Relaxed structures: Mg2Cd2Se3Te

One point defect at a time was put into Mg2Cd2Se3Te: Cd-on-Te antisite; O interstitial. The perfect cell has 32 atoms. Its lattice was held, and the atoms relaxed.

Mg2Cd2Se3Te (Pmm2), relaxed in r2SCAN (VASP):
{"group": "Pmm2", "cell": {"a": 4.365, "b": 8.753, "c": 6.103}, "sites": [["Cd", "1a", 0, 0, 0.9915], ["Cd", "1b", 0, 0.5, 0.0278], ["Mg", "2h", 0.5, 0.2354, 0.4889], ["Se", "1c", 0.5, 0, 0.7397], ["Se", "2g", 0, 0.2411, 0.2615], ["Te", "1d", 0.5, 0.5, 0.7404]]}

A neutral Cd-on-Te antisite in Mg2Cd2Se3Te (Pmm2), 32-atom cell, relaxed in r2SCAN (VASP):
{"group": "Fmm2", "cell": {"a": 17.461, "b": 17.505, "c": 12.206}, "sites": [["Cd", "4a", 0, 0, 0.5248], ["Cd", "8d", 0.0839, 0, 0.3242], ["Cd", "8d", 0.1387, 0, 0.8795], ["Cd", "16e", 0.1268, 0.2411, 0.3808], ["Mg", "8c", 0, 0.1281, 0.6668], ["Mg", "8c", 0, 0.1426, 0.1157], ["Mg", "16e", 0.2447, 0.1287, 0.6263], ["Se", "8b", 0.25, 0.25, 0.0075], ["Se", "8c", 0, 0.2294, 0.5066], ["Se", "16e", 0.1253, 0.1321, 0.2277], ["Se", "16e", 0.1296, 0.1301, 0.7611], ["Te", "4a", 0, 0, 0.0042], ["Te", "8d", 0.2192, 0, 0.4934]]}

A neutral Cd-on-Te antisite in Mg2Cd2Se3Te (Pmm2), 32-atom cell, relaxed in PBE (VASP):
{"group": "Fmm2", "cell": {"a": 17.623, "b": 17.662, "c": 12.328}, "sites": [["Cd", "4a", 0, 0, 0.5302], ["Cd", "8d", 0.0836, 0, 0.3255], ["Cd", "8d", 0.1376, 0, 0.8793], ["Cd", "16e", 0.1272, 0.2426, 0.3802], ["Mg", "8c", 0, 0.1331, 0.665], ["Mg", "8c", 0, 0.1411, 0.1179], ["Mg", "16e", 0.2454, 0.1283, 0.6257], ["Se", "8b", 0.25, 0.25, 0.0075], ["Se", "8c", 0, 0.2329, 0.5054], ["Se", "16e", 0.1255, 0.1323, 0.2293], ["Se", "16e", 0.1294, 0.1294, 0.7591], ["Te", "4a", 0, 0, 0.0049], ["Te", "8d", 0.2208, 0, 0.4933]]}

A neutral O interstitial in Mg2Cd2Se3Te (Pmm2), 32-atom cell, relaxed in r2SCAN (VASP):
33
Lattice="-8.7304 0 -6.103 8.7304 0 -6.103 0 -8.7527 6.103" pbc="T T T"
Mg -2.118 -2 -9.168
Mg 2.332 -1.924 -9.136
Se 0.113 -1.975 -7.839
Se 4.432 -2.034 -7.649
Cd 0.315 -4.256 -6.553
Cd -0.031 -8.646 -6.025
Te -2.118 -4.809 -5.28
Te 6.612 -4.387 -4.523
Te -6.411 -4.296 -4.493
Te 2.174 -4.296 -4.493
Se -2.118 -0.24 -4.494
Se -2.118 -8.567 -4.387
O -2.118 -4.282 -3.334
Mg -6.433 -6.673 -3.031
Mg 2.197 -6.673 -3.031
Mg 2.162 -1.924 -3.033
Mg -2.118 -6.24 -2.857
Mg -2.118 -2.391 -2.891
Se 4.415 -6.631 -1.714
Se 4.382 -1.975 -1.736
Se -4.321 -6.556 -1.555
Se 0.085 -6.556 -1.555
Se 0.062 -2.034 -1.546
Cd 4.179 -4.256 -0.45
Cd -4.346 -4.292 -0.126
Cd 0.11 -4.292 -0.126
Cd -4.254 -8.71 0.029
Cd 0.017 -8.71 0.029
Cd 4.525 -8.646 0.078
Se -6.483 -8.674 1.495
Se 2.247 -8.674 1.495
Mg -2.118 -6.8 3.006
Se 0.08 -6.631 4.389

A neutral O interstitial in Mg2Cd2Se3Te (Pmm2), 32-atom cell, relaxed in PBE (VASP):
33
Lattice="-8.8115 0 -6.1642 8.8115 0 -6.1642 0 -8.8309 6.1642" pbc="T T T"
Mg -2.138 -2.016 -9.268
Mg 2.355 -1.946 -9.227
Se 0.113 -1.99 -7.918
Se 4.478 -2.059 -7.729
Cd 0.306 -4.282 -6.609
Cd -0.031 -8.728 -6.091
Te -2.138 -4.897 -5.353
Te 6.674 -4.425 -4.566
Te -6.468 -4.334 -4.541
Te 2.192 -4.334 -4.541
Se -2.138 -0.236 -4.538
Se -2.138 -8.639 -4.435
O -2.138 -4.325 -3.397
Mg -6.495 -6.729 -3.061
Mg 2.219 -6.729 -3.061
Mg 2.182 -1.946 -3.063
Mg -2.138 -6.287 -2.872
Mg -2.138 -2.423 -2.93
Se 4.423 -1.99 -1.754
Se 4.457 -6.686 -1.728
Se -4.363 -6.611 -1.566
Se 0.087 -6.611 -1.566
Se 0.058 -2.059 -1.565
Cd 4.23 -4.282 -0.445
Cd -4.388 -4.329 -0.114
Cd 0.113 -4.329 -0.114
Cd -4.295 -8.785 0.032
Cd 0.02 -8.785 0.032
Cd 4.567 -8.728 0.073
Se -6.545 -8.752 1.515
Se 2.27 -8.752 1.515
Mg -2.138 -6.856 3.038
Se 0.079 -6.686 4.436
